Ta3Mo2CN4 (P3m1)

This crystal was derived from Ta3Nb2CN4 (P3m1; itself made from TaN by substitution) by replacing Nb by Zr, then replacing Zr by Mo.

Method
The geometry is from r2SCAN (500 eV cutoff) under symmetry constraints. Values from the hybrid HSE06 and PBEsol follow a separate relaxation.

Computing times, on virtual CPUs of a shared AMD EPYC server
Method | k-points | One run
r2SCAN | 12×12×2 | 46 s on 1 CPU
PBEsol | 12×12×2 | 23 s on 1 CPU
r2SCAN+SOC | 12×12×2 | 2 min on 1 CPU
HSE06 | 11×11×2 | 48 s on 4 CPUs
One run is the wall time to compute the 10-atom cell from scratch, at fixed geometry with those k-points, plus any analysis of its bands, orbitals and charges, which differs between methods.

The formation energy's elemental references include diamond-cubic C. HSE06 tends to make a metal's bands too wide and its moments too large, so a GGA is often nearer to measurement. The density of states is a broadened average over interpolated bands, and can be 20% or more from the value at the Fermi level itself.

Structure
data_Ta3Mo2CN4
_symmetry_space_group_name_H-M 'P3m1'
_symmetry_Int_Tables_number 156
_cell_length_a 2.927
_cell_length_b 2.927
_cell_length_c 14.266
_cell_angle_alpha 90
_cell_angle_beta 90
_cell_angle_gamma 120
loop_
_atom_site_label
_atom_site_fract_x
_atom_site_fract_y
_atom_site_fract_z
C1 0 0 0.5941
N1 0 0 0.0027
N2 0 0 0.1995
N3 0 0 0.3983
N4 0 0 0.8034
Mo1 0.3333 0.6667 0.1013
Mo2 0.3333 0.6667 0.4996
Ta1 0.3333 0.6667 0.2996
Ta2 0.3333 0.6667 0.699
Ta3 0.3333 0.6667 0.9026

Properties
Property | r2SCAN | HSE06 | PBEsol
Formation energy (eV/atom) | −0.880 | −0.812 | −0.900
Volume per atom (Å³) | 10.59 | 10.44 | 10.43
Bulk modulus (GPa) | 357 | 375 | 363
Density of states at E_F (states/eV per atom) | 0.22 | 0.17 | 0.23
Shear modulus (GPa) | 236 | 252 | 235
Debye temperature from elasticity (K) | 650 | 670 | 648

It has no band gap in r2SCAN, and the states at the Fermi level are mainly Mo d and Ta d. It has none in HSE06 either.

Stability
At 0 K, PBEsol finds no imaginary vibration at the zone centre.